Relaxed structures: W2B

Biaxial strain was applied to W2B in the (110) plane. Positive strain is tensile. The atoms and the rest of the lattice relaxed, so that the only stress is the imposed one.

W2B (I4/mcm), relaxed in OFR2 (VASP):
{"group": "I4/mcm", "cell": {"a": 5.551, "c": 4.752}, "sites": [["B", "4a", 0, 0, 0.25], ["W", "8h", 0.1698, 0.3302, 0.5]]}

W2B (I4/mcm), -1.5% biaxial strain in the (110) plane, relaxed in r2SCAN (our DFT code):
{"group": "Fmmm", "cell": {"a": 4.686, "b": 7.747, "c": 7.957}, "sites": [["B", "8f", 0.25, 0.25, 0.25], ["W", "8h", 0, 0.1702, 0], ["W", "8i", 0, 0, 0.3308]]}

W2B (I4/mcm), -1.5% biaxial strain in the (110) plane, relaxed in PBEsol (our DFT code):
{"group": "Fmmm", "cell": {"a": 4.675, "b": 7.716, "c": 7.927}, "sites": [["B", "8f", 0.25, 0.25, 0.25], ["W", "8h", 0, 0.1701, 0], ["W", "8i", 0, 0, 0.3309]]}

W2B (I4/mcm), -1.5% biaxial strain in the (110) plane, relaxed in OFR2 (VASP):
{"group": "Fmmm", "cell": {"a": 4.68, "b": 7.733, "c": 7.944}, "sites": [["B", "8f", 0.25, 0.25, 0.25], ["W", "8h", 0, 0.17, 0], ["W", "8i", 0, 0, 0.331]]}

W2B (I4/mcm), -0.75% biaxial strain in the (110) plane, relaxed in r2SCAN (our DFT code):
{"group": "Fmmm", "cell": {"a": 4.721, "b": 7.806, "c": 7.912}, "sites": [["B", "8f", 0.25, 0.25, 0.25], ["W", "8h", 0, 0.17, 0], ["W", "8i", 0, 0, 0.3305]]}

W2B (I4/mcm), -0.75% biaxial strain in the (110) plane, relaxed in PBEsol (our DFT code):
{"group": "Fmmm", "cell": {"a": 4.711, "b": 7.774, "c": 7.88}, "sites": [["B", "8f", 0.25, 0.25, 0.25], ["W", "8h", 0, 0.17, 0.5], ["W", "8i", 0, 0, 0.1695]]}

W2B (I4/mcm), -0.75% biaxial strain in the (110) plane, relaxed in OFR2 (VASP):
{"group": "Fmmm", "cell": {"a": 4.716, "b": 7.791, "c": 7.898}, "sites": [["B", "8f", 0.25, 0.25, 0.25], ["W", "8h", 0, 0.1699, 0.5], ["W", "8i", 0, 0, 0.1694]]}

W2B (I4/mcm), +0.75% biaxial strain in the (110) plane, relaxed in r2SCAN (our DFT code):
{"group": "Fmmm", "cell": {"a": 4.793, "b": 7.82, "c": 7.924}, "sites": [["B", "8f", 0.25, 0.25, 0.25], ["W", "8h", 0, 0.1703, 0], ["W", "8i", 0, 0, 0.3302]]}

W2B (I4/mcm), +0.75% biaxial strain in the (110) plane, relaxed in PBEsol (our DFT code):
{"group": "Fmmm", "cell": {"a": 4.782, "b": 7.787, "c": 7.892}, "sites": [["B", "8f", 0.25, 0.25, 0.25], ["W", "8h", 0, 0.1703, 0.5], ["W", "8i", 0, 0, 0.1697]]}

W2B (I4/mcm), +0.75% biaxial strain in the (110) plane, relaxed in OFR2 (VASP):
{"group": "Fmmm", "cell": {"a": 4.787, "b": 7.804, "c": 7.909}, "sites": [["B", "8f", 0.25, 0.25, 0.25], ["W", "8h", 0, 0.1702, 0], ["W", "8i", 0, 0, 0.3304]]}

W2B (I4/mcm), +1.5% biaxial strain in the (110) plane, relaxed in r2SCAN (our DFT code):
{"group": "Fmmm", "cell": {"a": 4.828, "b": 7.777, "c": 7.983}, "sites": [["B", "8f", 0.25, 0.25, 0.25], ["W", "8h", 0, 0.1708, 0], ["W", "8i", 0, 0, 0.3303]]}

W2B (I4/mcm), +1.5% biaxial strain in the (110) plane, relaxed in PBEsol (our DFT code):
{"group": "Fmmm", "cell": {"a": 4.817, "b": 7.744, "c": 7.951}, "sites": [["B", "8f", 0.25, 0.25, 0.25], ["W", "8h", 0, 0.1709, 0], ["W", "8i", 0, 0, 0.3303]]}

W2B (I4/mcm), +1.5% biaxial strain in the (110) plane, relaxed in OFR2 (VASP):
{"group": "Fmmm", "cell": {"a": 4.823, "b": 7.761, "c": 7.968}, "sites": [["B", "8f", 0.25, 0.25, 0.25], ["W", "8h", 0, 0.1707, 0], ["W", "8i", 0, 0, 0.3304]]}

W2B (I4/mcm), +1.5% biaxial strain in the (110) plane, other dimensions held, relaxed in r2SCAN (our DFT code):
{"group": "Fmmm", "cell": {"a": 4.828, "b": 7.865, "c": 7.983}, "sites": [["B", "8f", 0.25, 0.25, 0.25], ["W", "8h", 0, 0.1705, 0], ["W", "8i", 0, 0, 0.3301]]}

W2B (I4/mcm), +1.5% biaxial strain in the (110) plane, other dimensions held, relaxed in PBEsol (our DFT code):
{"group": "Fmmm", "cell": {"a": 4.817, "b": 7.833, "c": 7.951}, "sites": [["B", "8f", 0.25, 0.25, 0.25], ["W", "8h", 0, 0.1705, 0], ["W", "8i", 0, 0, 0.3301]]}

W2B (I4/mcm), +1.5% biaxial strain in the (110) plane, other dimensions held, relaxed in OFR2 (VASP):
{"group": "Fmmm", "cell": {"a": 4.823, "b": 7.85, "c": 7.968}, "sites": [["B", "8f", 0.25, 0.25, 0.25], ["W", "8h", 0, 0.1704, 0], ["W", "8i", 0, 0, 0.3303]]}
